Relaxed structures: Li2Cu2SeTe

One point defect at a time was put into Li2Cu2SeTe: Te-on-Se antisite; Te vacancy. The perfect cell has 24 atoms. Its lattice was held, and the atoms relaxed.

Li2Cu2SeTe (P4mm), relaxed in r2SCAN (VASP):
{"group": "P4mm", "cell": {"a": 4.025, "c": 6.467}, "sites": [["Cu", "2c", 0, 0.5, 0.4865], ["Li", "1a", 0, 0, 0.1865], ["Li", "1b", 0.5, 0.5, 0.836], ["Se", "1b", 0.5, 0.5, 0.2503], ["Te", "1a", 0, 0, 0.7542]]}

Li2Cu2SeTe (P4mm), relaxed in PBEsol (Quantum ESPRESSO):
{"group": "P4mm", "cell": {"a": 3.983, "c": 6.365}, "sites": [["Cu", "2c", 0, 0.5, 0.4855], ["Li", "1a", 0, 0, 0.1931], ["Li", "1b", 0.5, 0.5, 0.8264], ["Se", "1b", 0.5, 0.5, 0.2489], ["Te", "1a", 0, 0, 0.7607]]}

Li2Cu2SeTe (P4mm), relaxed in rSCAN (GPAW):
{"group": "P4mm", "cell": {"a": 4.036, "c": 6.484}, "sites": [["Cu", "2c", 0, 0.5, 0.4869], ["Li", "1a", 0, 0, 0.1867], ["Li", "1b", 0.5, 0.5, 0.836], ["Se", "1b", 0.5, 0.5, 0.2508], ["Te", "1a", 0, 0, 0.7527]]}

Li2Cu2SeTe (P4mm), relaxed in optB88-vdW (SIESTA):
{"group": "P4mm", "cell": {"a": 4.075, "c": 6.511}, "sites": [["Cu", "2c", 0, 0.5, 0.488], ["Li", "1a", 0, 0, 0.8225], ["Li", "1b", 0.5, 0.5, 0.1955], ["Se", "1a", 0, 0, 0.243], ["Te", "1b", 0.5, 0.5, 0.7629]]}

A neutral Te-on-Se antisite in Li2Cu2SeTe (P4mm), 24-atom cell, relaxed in r2SCAN (VASP):
{"group": "I4mm", "cell": {"a": 8.05, "c": 12.934}, "sites": [["Cu", "8d", 0, 0.2552, 0.5058], ["Cu", "8d", 0, 0.2565, 0.0044], ["Li", "2a", 0, 0, 0.3341], ["Li", "2a", 0, 0, 0.849], ["Li", "4b", 0, 0.5, 0.3296], ["Li", "8c", 0.2426, 0.2426, 0.1556], ["Se", "2a", 0, 0, 0.121], ["Se", "4b", 0, 0.5, 0.1257], ["Te", "2a", 0, 0, 0.6343], ["Te", "8c", 0.2492, 0.2492, 0.372]]}

A neutral Te-on-Se antisite in Li2Cu2SeTe (P4mm), 24-atom cell, relaxed in PBEsol (Quantum ESPRESSO):
{"group": "I4mm", "cell": {"a": 7.967, "c": 12.73}, "sites": [["Cu", "8d", 0, 0.2546, 0.5055], ["Cu", "8d", 0, 0.2554, 0.005], ["Li", "2a", 0, 0, 0.3393], ["Li", "2a", 0, 0, 0.8545], ["Li", "4b", 0, 0.5, 0.3354], ["Li", "8c", 0.2437, 0.2437, 0.1522], ["Se", "2a", 0, 0, 0.1213], ["Se", "4b", 0, 0.5, 0.1261], ["Te", "2a", 0, 0, 0.6377], ["Te", "8c", 0.2493, 0.2493, 0.3685]]}

A neutral Te-on-Se antisite in Li2Cu2SeTe (P4mm), 24-atom cell, relaxed in rSCAN (GPAW):
{"group": "I4mm", "cell": {"a": 8.071, "c": 12.967}, "sites": [["Cu", "8d", 0, 0.2542, 0.5055], ["Cu", "8d", 0, 0.256, 0.004], ["Li", "2a", 0, 0, 0.3344], ["Li", "2a", 0, 0, 0.8489], ["Li", "4b", 0, 0.5, 0.3303], ["Li", "8c", 0.243, 0.243, 0.1558], ["Se", "2a", 0, 0, 0.1208], ["Se", "4b", 0, 0.5, 0.125], ["Te", "2a", 0, 0, 0.6338], ["Te", "8c", 0.2492, 0.2492, 0.3726]]}

A neutral Te-on-Se antisite in Li2Cu2SeTe (P4mm), 24-atom cell, relaxed in optB88-vdW (SIESTA):
{"group": "I4mm", "cell": {"a": 8.15, "c": 13.021}, "sites": [["Cu", "8d", 0, 0.2532, 0.5048], ["Cu", "8d", 0, 0.2554, 0.0037], ["Li", "2a", 0, 0, 0.3414], ["Li", "2a", 0, 0, 0.8546], ["Li", "4b", 0, 0.5, 0.337], ["Li", "8c", 0.2432, 0.2432, 0.1514], ["Se", "2a", 0, 0, 0.1249], ["Se", "4b", 0, 0.5, 0.1291], ["Te", "2a", 0, 0, 0.6379], ["Te", "8c", 0.2495, 0.2495, 0.3675]]}

A neutral Te vacancy in Li2Cu2SeTe (P4mm), 24-atom cell, relaxed in r2SCAN (VASP):
{"group": "I4mm", "cell": {"a": 8.05, "c": 12.934}, "sites": [["Cu", "8d", 0, 0.2161, 0.2485], ["Cu", "8d", 0, 0.2386, 0.7582], ["Li", "2a", 0, 0, 0.4046], ["Li", "2a", 0, 0, 0.9089], ["Li", "4b", 0, 0.5, 0.4054], ["Li", "8c", 0.2494, 0.2494, 0.5847], ["Se", "8c", 0.2476, 0.2476, 0.8765], ["Te", "2a", 0, 0, 0.6169], ["Te", "4b", 0, 0.5, 0.133]]}

A neutral Te vacancy in Li2Cu2SeTe (P4mm), 24-atom cell, relaxed in PBEsol (Quantum ESPRESSO):
{"group": "I4mm", "cell": {"a": 7.967, "c": 12.73}, "sites": [["Cu", "8d", 0, 0.2206, 0.25], ["Cu", "8d", 0, 0.2394, 0.7579], ["Li", "2a", 0, 0, 0.4016], ["Li", "2a", 0, 0, 0.9089], ["Li", "4b", 0, 0.5, 0.4018], ["Li", "8c", 0.2481, 0.2481, 0.0894], ["Se", "8c", 0.2485, 0.2485, 0.876], ["Te", "2a", 0, 0, 0.6131], ["Te", "4b", 0, 0.5, 0.1291]]}

A neutral Te vacancy in Li2Cu2SeTe (P4mm), 24-atom cell, relaxed in rSCAN (GPAW):
{"group": "I4mm", "cell": {"a": 8.071, "c": 12.967}, "sites": [["Cu", "8d", 0, 0.2162, 0.2489], ["Cu", "8d", 0, 0.2387, 0.7577], ["Li", "2a", 0, 0, 0.404], ["Li", "2a", 0, 0, 0.9073], ["Li", "4b", 0, 0.5, 0.4057], ["Li", "8c", 0.2497, 0.2497, 0.585], ["Se", "8c", 0.2476, 0.2476, 0.8761], ["Te", "2a", 0, 0, 0.6172], ["Te", "4b", 0, 0.5, 0.1339]]}

A neutral Te vacancy in Li2Cu2SeTe (P4mm), 24-atom cell, relaxed in optB88-vdW (SIESTA):
{"group": "I4mm", "cell": {"a": 8.15, "c": 13.021}, "sites": [["Cu", "8d", 0, 0.2153, 0.2456], ["Cu", "8d", 0, 0.2397, 0.7577], ["Li", "2a", 0, 0, 0.4012], ["Li", "2a", 0, 0, 0.909], ["Li", "4b", 0, 0.5, 0.4015], ["Li", "8c", 0.2496, 0.2496, 0.0897], ["Se", "8c", 0.2475, 0.2475, 0.8804], ["Te", "2a", 0, 0, 0.6128], ["Te", "4b", 0, 0.5, 0.1295]]}
